Relaxed structures: Ga2O3

The outermost plane of Ga on both faces of a (100) film of Ga2O3 was replaced by Al or In. The film has 20 atoms in its cell. They relaxed, at the in-plane lattice that an earlier step gave it.

A (100) film of Ga2O3, about 12 Å thick, relaxed in PBEsol (VASP):
20
Lattice="3.0502 0 0 0 5.8136 0 0 0 23.1011" pbc="T T F"
O 1.525 1.65 6.539
O 1.525 4.157 6.523
Ga 0 2.906 6.806
Ga 1.525 5.807 7.405
O 0 5.797 8.467
O 0 2.924 8.706
Ga 1.525 2.89 9.728
Ga 0 0.059 10.422
O 1.525 1.271 10.582
O 1.525 4.515 10.633
O 0 3.099 12.519
O 0 5.668 12.468
Ga 1.525 4.311 12.679
Ga 0 1.479 13.373
O 1.525 1.446 14.395
O 1.525 4.387 14.634
Ga 0 4.377 15.696
Ga 1.525 1.464 16.295
O 0 0.213 16.578
O 0 2.72 16.562

A (100) film of Ga2O3, about 12 Å thick, with Al for the outermost Ga, relaxed in PBEsol (VASP):
20
Lattice="3.0502 0 0 0 5.8136 0 0 0 23.0536" pbc="T T F"
O 1.525 1.703 6.605
O 1.525 4.108 6.59
Al 0 2.908 6.866
Ga 1.525 5.809 7.389
O 0 5.797 8.455
O 0 2.923 8.675
Ga 1.525 2.892 9.704
Ga 0 0.062 10.401
O 1.525 1.275 10.56
O 1.525 4.514 10.61
O 0 5.669 12.443
O 0 3.095 12.494
Ga 1.525 4.308 12.653
Ga 0 1.478 13.349
O 1.525 1.447 14.378
O 1.525 4.386 14.599
Ga 0 4.374 15.665
Al 1.525 1.461 16.188
O 0 2.667 16.449
O 0 0.261 16.463

A (100) film of Ga2O3, about 12 Å thick, with In for the outermost Ga, relaxed in PBEsol (VASP):
20
Lattice="3.0502 0 0 0 5.8136 0 0 0 23.0536" pbc="T T F"
O 1.525 1.492 6.288
O 1.525 4.309 6.274
In 0 2.902 6.568
Ga 1.525 5.803 7.352
O 0 5.795 8.417
O 0 2.92 8.69
Ga 1.525 2.887 9.713
Ga 0 0.05 10.391
O 1.525 1.26 10.555
O 1.525 4.519 10.605
O 0 5.664 12.448
O 0 3.11 12.498
Ga 1.525 4.319 12.663
Ga 0 1.483 13.341
O 1.525 1.449 14.363
O 1.525 4.388 14.636
Ga 0 4.38 15.701
In 1.525 1.468 16.486
O 0 0.061 16.779
O 0 2.878 16.766
